Relaxed structures: WIn2B2

Shear strain was applied to WIn2B2 between [100] and [010]. The strain is the decrease of the right angle between them, in hundredths of a radian. Indices refer to the conventional cell of the ordered crystal (Imm2). Only the atoms relaxed in the strained cells.

WIn2B2 (Imm2), +1.12% shear strain between [100] and [010], relaxed in PBEsol (VASP):
{"group": "C2", "cell": {"a": 9.21, "b": 5.445, "c": 3.274, "beta": 110.18}, "sites": [["B", "4c", 0.0994, 0.7305, 0.597], ["In", "4c", 0.1809, 0.2985, 0.6844], ["W", "2a", 0, 0.9419, 0]]}

WIn2B2 (Imm2), +2.25% shear strain between [100] and [010], relaxed in PBEsol (VASP):
{"group": "C2", "cell": {"a": 9.176, "b": 5.445, "c": 3.274, "beta": 109.61}, "sites": [["B", "4c", 0.0994, 0.7305, 0.5946], ["In", "4c", 0.1808, 0.2986, 0.6881], ["W", "2a", 0, 0.9417, 0]]}

WIn2B2 (Imm2), +3.38% shear strain between [100] and [010], relaxed in PBEsol (VASP):
{"group": "C2", "cell": {"a": 9.142, "b": 5.445, "c": 3.274, "beta": 109.04}, "sites": [["B", "4c", 0.0994, 0.7304, 0.5922], ["In", "4c", 0.1807, 0.2989, 0.6917], ["W", "2a", 0, 0.9415, 0]]}
